Relaxed structures from a DFT study of As on Cd's site in CdS (P63mc)

They can include metastable forms and reference structures, such as a clean host or a free molecule. Learned potentials proposed many of the starting structures, and made any amorphous part.

A periodic cell (AsCd47S48, charge +2, atomic moments summing to 0.7 μB), relaxed in r2SCAN+rVV10:
96
Lattice="0 0 13.4722 12.4308 7.1769 0 0 14.3539 0" pbc="T T T"
Cd 4.185 2.445 0.022
Cd 2.142 5.989 0.04
Cd 6.223 5.982 0.01
Cd 8.233 9.624 0.041
Cd 2.037 13.076 0.042
Cd 6.195 13.16 0.01
Cd 10.28 13.162 0.024
Cd 12.425 16.724 0.009
Cd 10.378 20.256 0.025
S 0.001 2.391 2.365
S 4.152 2.411 2.534
S 2.092 5.975 2.548
S 6.227 5.986 2.537
S 0.003 9.56 2.537
S 4.147 9.569 2.524
S 8.287 9.587 2.548
S 2.06 13.147 2.549
S 6.209 13.162 2.537
S 10.344 13.151 2.535
S 8.291 16.745 2.518
S 10.375 20.32 2.535
Cd 4.176 4.798 3.403
Cd -0.001 4.86 3.357
Cd 10.3 8.331 3.356
Cd 2.081 8.389 3.383
Cd 6.202 8.372 3.384
Cd -0.001 11.931 3.405
Cd 4.155 11.948 3.384
Cd 8.264 11.98 3.404
Cd 2.144 15.517 3.358
Cd 6.234 15.55 3.377
Cd 10.355 15.561 3.377
Cd 8.283 19.125 3.378
S 2.064 1.203 5.873
S 0.002 4.773 5.872
S 4.146 4.782 5.927
S 2.076 8.37 5.91
S 6.22 8.378 5.911
S 10.371 8.379 5.871
S -0.001 11.963 5.929
S 4.139 11.962 5.912
S 8.291 11.962 5.928
S 10.359 15.542 5.905
S 6.212 15.554 5.905
S 8.296 19.14 5.907
Cd 0.002 2.393 6.701
Cd 2.072 5.982 6.726
Cd 6.225 5.984 6.728
Cd 10.358 5.985 6.734
Cd 0 9.561 6.728
Cd 4.145 9.57 6.74
Cd 8.29 9.567 6.729
Cd 2.074 13.16 6.729
Cd 6.211 13.162 6.729
Cd 10.365 13.158 6.734
Cd 4.145 16.742 6.733
Cd 8.289 16.745 6.728
S 0.005 2.392 9.249
S 2.071 5.978 9.28
S 6.227 5.986 9.264
S 10.362 5.994 9.286
S 0.004 9.56 9.265
S 4.147 9.569 9.281
S 8.299 9.563 9.282
S 10.374 13.149 9.286
S 2.075 13.166 9.282
S 6.211 13.16 9.265
S 4.138 16.741 9.286
S 8.292 16.745 9.269
Cd 2.067 1.197 10.037
Cd 0.012 4.776 10.034
Cd 10.371 8.383 10.038
Cd 4.163 4.793 10.061
Cd 2.076 8.38 10.092
Cd 6.214 8.371 10.09
Cd 0.003 11.945 10.06
Cd 4.152 11.958 10.091
Cd 8.277 11.968 10.061
Cd 6.227 15.547 10.084
Cd 10.361 15.555 10.083
Cd 8.286 19.132 10.082
S 4.149 4.789 12.607
S 8.297 4.801 12.628
S 2.058 8.342 12.636
S 6.241 8.372 12.635
S 4.118 11.978 12.635
S 8.267 11.962 12.607
S 6.184 15.549 12.629
S 10.364 15.518 12.628
S 12.426 19.117 12.606
S 1.927 1.266 12.699
S -0.001 4.624 12.695
S 10.493 8.451 12.7
Cd 4.141 9.564 13.463
As 12.428 9.565 13.47
Cd 8.283 16.74 13.457

A periodic cell (AsCd23S24, charge -1), relaxed in r2SCAN+rVV10:
48
Lattice="8.2872 0 -6.7361 -4.1436 7.1769 -6.7361 4.1436 7.1769 6.7361" pbc="T T T"
S 4.087 4.798 -7.645
S 6.191 8.282 -7.589
S 2.073 8.375 -7.548
Cd -2.043 6.031 -6.814
Cd 2.045 5.978 -6.769
Cd -0.074 9.484 -6.775
Cd 4.172 9.537 -6.764
Cd 6.273 13.111 -6.753
Cd 4.236 2.468 -6.684
Cd 6.191 5.821 -6.692
As 7.55 2.816 -6.508
S -2.03 5.954 -4.255
S 8.311 9.569 -4.256
S 4.116 2.386 -4.164
S 2.131 5.981 -4.231
S 6.235 6.033 -4.164
S 0.03 9.545 -4.21
S 4.183 9.585 -4.216
S 6.238 13.196 -4.219
S 8.276 2.42 -4.14
Cd 0.052 4.762 -3.441
Cd 4.196 4.776 -3.362
Cd -2.057 8.342 -3.411
Cd 2.116 8.37 -3.39
Cd 0.026 11.931 -3.378
Cd 4.176 11.979 -3.39
Cd 8.318 11.969 -3.437
Cd 6.199 1.234 -3.339
Cd 8.283 4.815 -3.332
Cd 6.256 8.418 -3.33
Cd 2.104 1.159 -3.22
S 0.043 4.947 -0.928
S 10.21 8.256 -0.944
S 4.148 11.924 -0.856
S 1.98 1.218 -0.758
S 4.209 4.747 -0.826
S 8.301 4.767 -0.802
S 2.102 8.354 -0.849
S 6.266 8.396 -0.805
S 0.036 11.901 -0.842
Cd -0.031 9.487 -0.062
Cd 2.156 5.951 -0.021
Cd 6.241 6.005 0.001
Cd 4.174 9.54 -0.007
S 2.091 5.945 2.512
S 6.226 5.982 2.538
S 4.201 9.537 2.523
Cd 2.111 8.363 3.284

A periodic cell (AsCd23S24, charge +3), relaxed in HSE06:
48
Lattice="8.2872 0 -6.7361 -4.1436 7.1769 -6.7361 4.1436 7.1769 6.7361" pbc="T T T"
S 4.102 4.787 -7.583
S 2.049 8.378 -7.624
S 6.195 8.354 -7.622
As 8.282 2.391 -6.74
Cd 2.043 5.995 -6.719
Cd 6.086 6.009 -6.721
Cd 8.267 9.528 -6.718
Cd 4.127 9.556 -6.723
Cd 6.237 13.01 -6.721
Cd 4.041 2.489 -6.645
S 8.299 2.4 -4.523
S 2.063 6.001 -4.183
S 6.202 5.997 -4.229
S 0.025 9.588 -4.229
S 4.15 9.577 -4.203
S 8.292 9.553 -4.181
S 6.228 13.145 -4.23
S 4.13 2.425 -4.142
S -2.074 5.957 -4.143
Cd 0.03 4.748 -3.498
Cd 6.126 1.125 -3.399
Cd 4.136 4.839 -3.365
Cd 8.272 4.914 -3.397
Cd -1.941 8.333 -3.393
Cd 2.092 8.389 -3.364
Cd 6.208 8.385 -3.365
Cd 8.264 11.929 -3.37
Cd 0.06 11.958 -3.369
Cd 4.16 11.954 -3.362
S 8.293 4.773 -0.889
S 4.163 4.807 -0.842
S 2.032 8.32 -0.83
S 6.261 8.367 -0.831
S 0.005 11.917 -0.845
S 4.114 11.997 -0.828
S 1.791 1.327 -0.727
S 0.01 4.477 -0.729
S 10.617 8.536 -0.723
Cd 4.131 9.556 -0.105
Cd 4.222 2.475 0.013
Cd 6.242 5.984 0.018
Cd 2.193 6.002 0.092
Cd 2.026 13.019 0.09
S 4.152 9.572 2.461
S 2.11 5.989 2.598
S 6.247 5.996 2.555
Cd 2.106 8.415 3.243
Cd 6.18 8.382 3.246

A periodic cell (AsCd23S24, charge +2, net moment 1 μB), relaxed in HSE06:
48
Lattice="8.2872 0 -6.7361 -4.1436 7.1769 -6.7361 4.1436 7.1769 6.7361" pbc="T T T"
S 4.12 4.782 -7.578
S 2.048 8.377 -7.609
S 6.2 8.356 -7.608
Cd 4.087 2.444 -6.686
As 8.28 2.388 -6.74
Cd 2.052 5.989 -6.73
Cd 6.142 5.989 -6.736
Cd 8.271 9.541 -6.728
Cd 4.129 9.559 -6.735
Cd 6.227 13.077 -6.734
S 8.296 2.396 -4.383
S 4.14 2.411 -4.167
S -2.068 5.971 -4.166
S 2.066 5.993 -4.191
S 6.215 5.987 -4.225
S 0.013 9.581 -4.222
S 4.151 9.576 -4.209
S 8.298 9.559 -4.188
S 6.228 13.157 -4.224
Cd 6.17 1.158 -3.392
Cd 0.022 4.763 -3.439
Cd 4.144 4.82 -3.372
Cd 8.281 4.856 -3.391
Cd -1.995 8.354 -3.39
Cd 2.088 8.386 -3.371
Cd 6.215 8.38 -3.373
Cd 8.277 11.945 -3.373
Cd 0.04 11.96 -3.37
Cd 4.159 11.96 -3.37
S 8.292 4.779 -0.873
S 1.906 1.268 -0.77
S 0.001 4.608 -0.775
S 4.149 4.794 -0.841
S 2.042 8.332 -0.832
S 6.245 8.367 -0.834
S 10.505 8.462 -0.769
S -0.001 11.938 -0.84
S 4.12 11.985 -0.832
Cd 4.133 9.559 -0.067
Cd 4.178 2.44 0.004
Cd 6.229 5.98 0.009
Cd 2.136 5.984 0.054
Cd 2.038 13.079 0.052
S 6.236 5.996 2.548
S 4.151 9.573 2.495
S 2.094 5.986 2.573
Cd 2.097 8.399 3.299
Cd 6.196 8.382 3.302

A periodic cell (AsCd23S24, charge +1), relaxed in HSE06:
48
Lattice="8.2872 0 -6.7361 -4.1436 7.1769 -6.7361 4.1436 7.1769 6.7361" pbc="T T T"
S 4.133 4.776 -7.593
S 2.06 8.367 -7.624
S 6.209 8.37 -7.618
Cd 2.063 5.981 -6.756
Cd 6.177 5.99 -6.767
Cd 4.132 9.557 -6.773
Cd 6.198 13.097 -6.763
S 8.305 2.392 -4.331
S 4.137 2.403 -4.201
S -2.06 5.973 -4.196
S 2.076 5.994 -4.217
S 6.22 5.989 -4.24
S 0.022 9.581 -4.229
S 4.152 9.578 -4.24
S 8.295 9.564 -4.213
S 6.225 13.156 -4.237
Cd 6.192 1.176 -3.418
Cd 0.027 4.784 -3.397
Cd 4.152 4.806 -3.394
Cd 8.288 4.829 -3.411
Cd -2.013 8.361 -3.408
Cd 2.097 8.384 -3.386
Cd 6.214 8.382 -3.393
Cd 0.028 11.964 -3.382
Cd 4.155 11.96 -3.389
Cd 8.286 11.954 -3.392
S 4.143 4.787 -0.859
S 8.266 4.771 -0.884
S 6.201 8.364 -0.854
S 4.136 11.966 -0.85
S 2.017 1.222 -0.792
S 0.015 4.741 -0.812
S 2.06 8.363 -0.849
S 10.363 8.376 -0.812
S -0.003 11.951 -0.849
As -0.017 2.385 -0.034
Cd 4.179 2.419 -0.015
Cd 2.116 5.998 0.014
Cd 6.213 5.98 -0.008
Cd -0.009 9.554 -0.014
Cd 4.132 9.567 -0.022
Cd 8.229 9.583 0.003
Cd 2.061 13.106 0.011
S 2.092 5.988 2.54
S 6.231 5.998 2.531
S 4.147 9.575 2.527
Cd 2.078 8.387 3.343
Cd 6.209 8.381 3.35

A periodic cell (AsCd23S24, net moment 1 μB), relaxed in HSE06:
48
Lattice="8.2872 0 -6.7361 -4.1436 7.1769 -6.7361 4.1436 7.1769 6.7361" pbc="T T T"
Cd 4.178 4.792 -10.138
S 4.145 4.766 -7.6
S 2.061 8.359 -7.571
S 6.21 8.377 -7.59
Cd -2.055 6.046 -6.801
Cd 2.074 5.96 -6.766
Cd 6.194 5.988 -6.764
Cd 4.132 9.564 -6.768
Cd 6.245 13.114 -6.756
As 7.772 2.669 -6.55
S 4.155 2.381 -4.224
S -2.037 5.967 -4.243
S 2.111 5.978 -4.227
S 6.241 5.982 -4.23
S 0.045 9.569 -4.233
S 4.175 9.58 -4.229
S 8.31 9.573 -4.23
S 6.247 13.174 -4.223
S 8.332 2.387 -4.133
Cd 0.036 4.758 -3.46
Cd 6.214 1.202 -3.358
Cd 4.179 4.771 -3.396
Cd 8.304 4.816 -3.36
Cd -1.987 8.342 -3.392
Cd 2.113 8.374 -3.402
Cd 6.242 8.376 -3.402
Cd 0.037 11.953 -3.388
Cd 4.175 11.971 -3.394
Cd 2.11 1.186 -3.293
S 4.17 4.743 -0.861
S 0.002 4.841 -0.899
S 2.068 8.345 -0.863
S 10.265 8.32 -0.914
S 6.187 8.35 -0.869
S 0.028 11.947 -0.853
S 4.144 11.954 -0.858
S 1.959 1.251 -0.798
S 8.286 4.786 -0.834
Cd 4.079 2.328 -0.044
Cd 2.127 5.953 -0.032
Cd 6.207 5.972 -0.004
Cd 0.004 9.555 -0.031
Cd 4.128 9.56 -0.042
Cd 8.236 9.555 -0.02
S 2.098 5.958 2.502
S 6.24 5.992 2.527
S 4.193 9.543 2.494
Cd 2.108 8.368 3.273

A periodic cell (AsCd23S24, charge -1), relaxed in HSE06:
48
Lattice="8.2872 0 -6.7361 -4.1436 7.1769 -6.7361 4.1436 7.1769 6.7361" pbc="T T T"
Cd 4.163 4.828 -10.06
Cd 2.143 8.339 -10.115
S 2.146 8.379 -7.581
S 4.093 4.864 -7.535
S 6.261 8.422 -7.523
Cd 4.208 2.463 -6.793
Cd 6.265 5.995 -6.79
Cd 6.136 13.045 -6.753
Cd 1.936 5.987 -6.737
Cd 4.178 9.587 -6.718
Cd -2.537 6.295 -6.539
S 4.277 2.436 -4.261
S 8.383 2.324 -4.218
S 2.105 6.004 -4.196
S 6.258 6.038 -4.222
S 0.06 9.591 -4.221
S 4.19 9.638 -4.181
S 8.354 9.608 -4.176
S 6.204 13.126 -4.202
S -2.008 5.966 -4.093
Cd 2.167 1.258 -3.49
Cd 8.333 4.777 -3.512
Cd 4.2 4.818 -3.406
Cd 2.133 8.397 -3.376
Cd 6.266 8.417 -3.371
Cd -1.974 8.359 -3.306
Cd 0.082 4.794 -3.224
Cd 4.125 12.015 -3.24
S 2.412 1.23 -1.008
S 8.221 4.744 -0.941
S 4.176 4.883 -0.87
S -0.065 11.908 -0.883
S 0.002 4.783 -0.758
S 10.291 8.243 -0.849
S 2.136 8.413 -0.843
S 6.228 8.47 -0.834
S 3.944 12.084 -0.742
Cd 2.025 6.001 -0.065
Cd 6.249 6.061 -0.057
Cd 4.288 2.522 -0.019
Cd 0.076 9.566 0.021
Cd 4.156 9.703 -0.008
As 0.154 1.547 0.168
S 2.126 6.011 2.495
S 6.255 6.015 2.477
S 4.202 9.61 2.531
Cd 4.193 4.818 3.327
Cd 2.152 8.391 3.361

A periodic cell (AsCd23S24, charge +3), relaxed in DD-RSH-CAM:
48
Lattice="8.2872 0 -6.7361 -4.1436 7.1769 -6.7361 4.1436 7.1769 6.7361" pbc="T T T"
S 4.103 4.787 -7.582
S 2.049 8.379 -7.627
S 6.194 8.353 -7.624
As 8.281 2.39 -6.74
Cd 2.044 5.997 -6.72
Cd 6.092 6.004 -6.725
Cd 8.265 9.528 -6.719
Cd 4.127 9.557 -6.723
Cd 6.238 13.018 -6.725
Cd 4.049 2.487 -6.645
S 8.299 2.4 -4.54
S 2.061 6 -4.181
S 6.204 5.995 -4.231
S 0.023 9.588 -4.232
S 4.15 9.577 -4.202
S 8.294 9.551 -4.18
S 6.228 13.147 -4.233
S 4.131 2.424 -4.14
S -2.074 5.958 -4.141
Cd 0.029 4.747 -3.492
Cd 6.131 1.128 -3.403
Cd 4.136 4.839 -3.365
Cd 8.272 4.907 -3.401
Cd -1.947 8.336 -3.397
Cd 2.09 8.389 -3.364
Cd 6.208 8.383 -3.364
Cd 8.264 11.93 -3.37
Cd 0.06 11.958 -3.37
Cd 4.161 11.955 -3.362
S 8.294 4.773 -0.891
S 4.161 4.806 -0.841
S 2.03 8.316 -0.828
S 6.264 8.366 -0.828
S 0.005 11.919 -0.845
S 4.112 12 -0.826
S 1.777 1.336 -0.721
S 0.011 4.461 -0.724
S 10.63 8.544 -0.718
Cd 4.132 9.556 -0.106
Cd 4.217 2.472 0.009
Cd 6.242 5.982 0.018
Cd 2.188 5.996 0.093
Cd 2.024 13.027 0.09
S 4.152 9.572 2.46
S 2.109 5.989 2.6
S 6.248 5.998 2.556
Cd 2.108 8.415 3.249
Cd 6.179 8.384 3.252

A periodic cell (AsCd23S24, charge +2, net moment 1 μB), relaxed in DD-RSH-CAM:
48
Lattice="8.2872 0 -6.7361 -4.1436 7.1769 -6.7361 4.1436 7.1769 6.7361" pbc="T T T"
S 4.121 4.781 -7.578
S 2.048 8.379 -7.61
S 6.2 8.355 -7.609
Cd 4.093 2.443 -6.686
As 8.28 2.388 -6.74
Cd 2.053 5.989 -6.731
Cd 6.145 5.986 -6.738
Cd 8.27 9.542 -6.729
Cd 4.129 9.559 -6.736
Cd 6.228 13.082 -6.736
S 8.295 2.395 -4.4
S 4.14 2.41 -4.166
S -2.068 5.972 -4.165
S 2.065 5.993 -4.19
S 6.216 5.986 -4.227
S 0.012 9.581 -4.224
S 4.151 9.576 -4.208
S 8.299 9.558 -4.187
S 6.229 13.159 -4.226
Cd 6.173 1.16 -3.395
Cd 0.021 4.763 -3.435
Cd 4.144 4.82 -3.372
Cd 8.281 4.852 -3.394
Cd -1.998 8.356 -3.392
Cd 2.086 8.386 -3.37
Cd 6.215 8.379 -3.373
Cd 8.277 11.945 -3.373
Cd 0.04 11.96 -3.37
Cd 4.16 11.961 -3.37
S 8.293 4.779 -0.874
S 1.892 1.277 -0.764
S 0.002 4.592 -0.77
S 4.148 4.793 -0.84
S 2.041 8.33 -0.831
S 6.247 8.367 -0.832
S 10.518 8.47 -0.763
S -0.001 11.939 -0.84
S 4.119 11.987 -0.83
Cd 4.133 9.559 -0.067
Cd 4.174 2.438 0.001
Cd 6.229 5.978 0.008
Cd 2.133 5.98 0.054
Cd 2.037 13.084 0.052
S 6.236 5.997 2.549
S 4.151 9.573 2.496
S 2.094 5.986 2.574
Cd 2.098 8.398 3.303
Cd 6.195 8.383 3.306

A periodic cell (AsCd23S24, charge +1), relaxed in DD-RSH-CAM:
48
Lattice="8.2872 0 -6.7361 -4.1436 7.1769 -6.7361 4.1436 7.1769 6.7361" pbc="T T T"
S 4.134 4.775 -7.593
S 2.059 8.367 -7.626
S 6.209 8.369 -7.619
Cd 2.064 5.981 -6.756
Cd 6.18 5.989 -6.768
Cd 4.132 9.556 -6.774
Cd 8.277 9.554 -6.75
Cd 6.198 13.099 -6.764
S 8.306 2.392 -4.347
S 4.138 2.403 -4.201
S -2.059 5.973 -4.196
S 2.075 5.993 -4.216
S 6.22 5.989 -4.241
S 0.021 9.581 -4.229
S 4.152 9.578 -4.24
S 8.295 9.563 -4.212
S 6.225 13.157 -4.237
Cd 6.195 1.178 -3.421
Cd 0.027 4.783 -3.394
Cd 4.152 4.806 -3.395
Cd 8.288 4.826 -3.414
Cd -2.016 8.362 -3.41
Cd 2.096 8.385 -3.386
Cd 6.214 8.381 -3.393
Cd 0.028 11.964 -3.382
Cd 4.156 11.961 -3.389
Cd 8.286 11.955 -3.392
S 4.142 4.787 -0.859
S 8.266 4.77 -0.885
S 6.202 8.364 -0.854
S 2.006 1.228 -0.785
S 0.015 4.729 -0.805
S 2.06 8.363 -0.848
S 10.373 8.381 -0.806
S -0.003 11.953 -0.849
S 4.135 11.966 -0.849
As -0.018 2.386 -0.036
Cd 4.177 2.417 -0.016
Cd 2.114 5.996 0.014
Cd 6.213 5.98 -0.009
Cd 4.132 9.567 -0.021
Cd 8.232 9.582 0.003
Cd 2.061 13.109 0.011
S 2.091 5.987 2.541
S 6.231 5.999 2.532
S 4.147 9.574 2.53
Cd 2.078 8.386 3.346
Cd 6.209 8.382 3.354

A periodic cell (AsCd23S24, net moment 1 μB), relaxed in DD-RSH-CAM:
48
Lattice="8.2872 0 -6.7361 -4.1436 7.1769 -6.7361 4.1436 7.1769 6.7361" pbc="T T T"
Cd 2.07 8.376 -10.094
S 4.152 4.764 -7.599
S 2.06 8.361 -7.57
S 6.211 8.382 -7.599
Cd -2.059 6.049 -6.798
Cd 2.078 5.962 -6.768
Cd 6.198 5.995 -6.766
Cd 4.132 9.565 -6.768
Cd 6.25 13.118 -6.754
As 7.76 2.677 -6.545
S 4.155 2.379 -4.225
S 8.328 2.387 -4.15
S -2.038 5.964 -4.24
S 2.11 5.975 -4.228
S 6.242 5.977 -4.232
S 0.043 9.569 -4.23
S 4.173 9.577 -4.228
S 8.311 9.569 -4.231
S 6.246 13.172 -4.222
Cd 0.036 4.756 -3.456
Cd 4.176 4.77 -3.395
Cd 8.305 4.813 -3.357
Cd -1.991 8.341 -3.402
Cd 2.108 8.371 -3.401
Cd 6.241 8.373 -3.404
Cd 0.035 11.954 -3.389
Cd 4.171 11.969 -3.395
Cd 8.319 11.965 -3.403
Cd 2.103 1.189 -3.292
S 4.173 4.747 -0.86
S 0.003 4.824 -0.892
S 2.07 8.344 -0.86
S 10.283 8.327 -0.907
S 6.185 8.351 -0.872
S 0.027 11.947 -0.854
S 4.143 11.958 -0.856
S 1.964 1.252 -0.8
S 8.292 4.788 -0.832
Cd 4.077 2.334 -0.042
Cd 2.127 5.951 -0.032
Cd 6.212 5.974 -0.003
Cd 0.006 9.556 -0.033
Cd 4.13 9.564 -0.041
Cd 8.235 9.552 -0.022
S 2.095 5.958 2.502
S 6.239 5.993 2.528
S 4.189 9.545 2.494
Cd 2.11 8.367 3.276

A periodic cell (AsCd23S24, charge -1), relaxed in DD-RSH-CAM:
48
Lattice="8.2872 0 -6.7361 -4.1436 7.1769 -6.7361 4.1436 7.1769 6.7361" pbc="T T T"
Cd 4.163 4.828 -10.059
Cd 2.144 8.339 -10.116
S 2.146 8.379 -7.581
S 4.09 4.866 -7.533
S 6.262 8.422 -7.521
Cd 4.211 2.464 -6.793
Cd 6.264 5.994 -6.79
Cd 6.137 13.046 -6.753
Cd 1.933 5.988 -6.736
Cd 4.178 9.588 -6.718
Cd -2.529 6.289 -6.542
S 4.278 2.435 -4.261
S 8.383 2.322 -4.229
S 2.105 6.003 -4.195
S 6.258 6.038 -4.222
S 0.058 9.59 -4.22
S 4.191 9.64 -4.18
S 8.354 9.609 -4.174
S 6.203 13.124 -4.201
S -2.007 5.964 -4.092
Cd 2.167 1.258 -3.49
Cd 8.333 4.775 -3.517
Cd 4.2 4.817 -3.407
Cd 2.133 8.397 -3.377
Cd 6.266 8.418 -3.371
Cd -1.976 8.359 -3.306
Cd 0.083 4.791 -3.222
Cd 4.123 12.017 -3.238
S 2.404 1.232 -1.005
S 8.222 4.744 -0.945
S 4.177 4.884 -0.871
S -0.064 11.907 -0.884
S 0.001 4.777 -0.754
S 10.297 8.246 -0.845
S 2.137 8.411 -0.843
S 6.229 8.473 -0.832
S 3.938 12.087 -0.739
Cd 2.025 5.999 -0.064
Cd 6.25 6.062 -0.059
Cd 4.286 2.521 -0.019
Cd 0.077 9.565 0.023
Cd 4.155 9.704 -0.008
As 0.152 1.551 0.165
S 2.127 6.012 2.495
S 6.255 6.015 2.475
S 4.202 9.61 2.53
Cd 4.193 4.817 3.326
Cd 2.154 8.392 3.363
